Monoclinic Cd5Pb3Te8 from first principles

This crystal was modelled from Cd5Hg3Te8 (Cm; itself made from CdTe by substitution) by replacing Hg by Pb.

We optimised the atoms and lattice with plane-wave PBE in GPAW, keeping the symmetry. We then ran the hybrid HSE06@PBE (GPAW) on the result.

Computing times, on virtual CPUs of a shared server
Method | k-points | One run
PBE (GPAW) | 5×3×5 | 11 min on 8 CPUs
SCAN (VASP) | 5×3×5 | not given
HSE06@PBE (GPAW) | 3×2×3 | 15 min on 8 CPUs
One run is the wall time to compute the 16-atom cell from scratch, at fixed geometry with those k-points, plus any analysis of its bands, orbitals and charges, which differs between methods.

An atom moved by 1.2 Å as the cell relaxed, so its bonds may not be those that it was built with. The HSE06@PBE k-mesh misses a band edge, which was reached by a step of 0.21 eV along the PBE bands. Spin-orbit coupling is left out of the properties listed below, though the crystal holds Pb and Te.

data_Cd5Pb3Te8
_symmetry_space_group_name_H-M 'Cm'
_symmetry_Int_Tables_number 8
_cell_length_a 32.097
_cell_length_b 4.663
_cell_length_c 7.783
_cell_angle_alpha 90
_cell_angle_beta 92.76
_cell_angle_gamma 90
loop_
_atom_site_label
_atom_site_fract_x
_atom_site_fract_y
_atom_site_fract_z
Cd1 0.4901 0 0.511
Cd2 0.6275 0 0.0123
Cd3 0.8647 0 0.3556
Cd4 0.2499 0 0.3365
Cd5 0.387 0 0.8578
Te1 0.0995 0 0.8373
Te2 0.5724 0 0.3506
Te3 0.701 0 0.2287
Te4 0.8511 0 0.7134
Te5 0.9531 0 0.3581
Te6 0.229 0 0.6868
Te7 0.3308 0 0.1859
Te8 0.4753 0 0.8706
Pb1 0.0186 0 0.0742
Pb2 0.7665 0 0.8989
Pb3 0.1336 0 0.4723

Method | Band gap (eV) | Formation energy (eV/atom) | Volume per atom (Å³)
PBE | 0.96 | −0.357 | 36.36
HSE06@PBE | 1.45 | n/a | n/a

In PBE the gap is indirect; the valence edge is mainly Te p; the conduction edge is mainly Cd s, Te s and Te p. The machine-learned potential PET-MAD-S 1.6 disagrees on the formation energy, giving −0.484 eV/atom.

At 0 K, the machine-learned potential PET-MAD-S 1.6 finds no imaginary vibration in a supercell of 64 atoms.